Crystal record: GdIrIn4 (P21/m)

The starting structure is that of EuNiIn4 (Cmcm), with Eu replaced by Gd, and Ni replaced by Ir.

VASP relaxed the atoms and the lattice in PBE+U, with PBE PAW potentials (In_d, Gd, Ir), a 520 eV cutoff, Gaussian smearing of 0.1 eV, U = 6 eV on Gd f and 4×3×3 k-points along the computed cell's own vectors. The spins are collinear and spin–orbit coupling is left out, so no moment has an orbital part. An atom's moment is the part within a sphere round it, so the atoms' moments needn't add up to the cell's. In a test, a search of spin orders like the one below ended with antiparallel spins for three in four known antiferromagnets, and with parallel ones for seven in eight ferromagnets.

Computing times, on virtual CPUs of a shared Intel Xeon server
Method | k-points | Work | Runs | Total CPU time
PBE+U (VASP) | 4×3×3 | 1 cell of 24 atoms, relaxed | 10 | 33 h
A total includes any relaxation, mostly from another method's geometry, and further runs for band edges, spin states, other properties or references, whose cells and meshes can differ.

The relaxed crystal lies within 0.1 Å of the higher symmetry Cmcm. In a test of crystals so near a higher symmetry, about one in twenty had stopped over 1 meV per atom short of its minimum. The PBE+U formation energy is against the pure elements, each relaxed by the same method, and has no fitted corrections. In a test on known compounds, such values lay typically 0.05 eV per atom from measured enthalpies, and over 0.18 in one case of ten. It doesn't show whether the crystal is stable against other compounds.

Net spin moment of the 24-atom cell: PBE+U gives 0.00 μB
Formation energy: PBE+U gives −0.370 eV/atom
Volume: PBE+U gives 23.60 Å³ per atom

In PBE+U the state given has antiparallel spins that cancel, and no gap or one of under 0.1 eV. Its spins started with sizes of 7 μB on Gd. The cell was doubled to hold this order. The crystal was first relaxed from a start with parallel spins, and two other patterns of signs were then tried at that geometry. The lower lay 4 meV per atom of Gd below the first state, so it was relaxed in its turn and is the one given. The first had parallel spins, with a net moment of 28.39 μB for this cell. So small a difference leaves the true order open. The relaxation kept the symmetry of the atoms and their starting spins. Any distortions of under 0.02 Å were then averaged out. The crystal started in the space group Cmcm and ended in P21/m. That change may belong to this one state at 0 K, and need not be seen in a sample.

The crystal is monoclinic (P21/m). Its 24-atom cell in fractional coordinates:
a, b, c = 7.622, 8.637, 8.903 Å; α, β, γ = 75.1°, 90°, 90°
In 0.9516 0.6344 0.341
In 0.4516 0.3656 0.159
In 0.25 0.1318 0.467
In 0.5484 0.6344 0.341
In 0.75 0.8682 0.033
In 0.5 0 0.25
In 0 0 0.25
In 0.0484 0.3656 0.159
In 0.9516 0.6344 0.841
In 0.4516 0.3656 0.659
In 0.25 0.1318 0.967
In 0.5484 0.6344 0.841
In 0.75 0.8682 0.533
In 0.5 0 0.75
In 0 0 0.75
In 0.0484 0.3656 0.659
Gd 0.25 0.7358 0.0656
Gd 0.75 0.2642 0.4344
Gd 0.25 0.7358 0.5656
Gd 0.75 0.2642 0.9344
Ir 0.25 0.4573 0.3863
Ir 0.75 0.5427 0.1137
Ir 0.25 0.4573 0.8863
Ir 0.75 0.5427 0.6137

Spin moments in μB, in the same order of atoms:
PBE+U: 0.00 0.00 0.00 0.00 0.00 0.00 0.00 0.00 0.00 0.00 0.00 0.00 0.00 0.00 0.00 0.00 6.93 6.93 −6.93 −6.93 0.00 0.00 0.00 0.00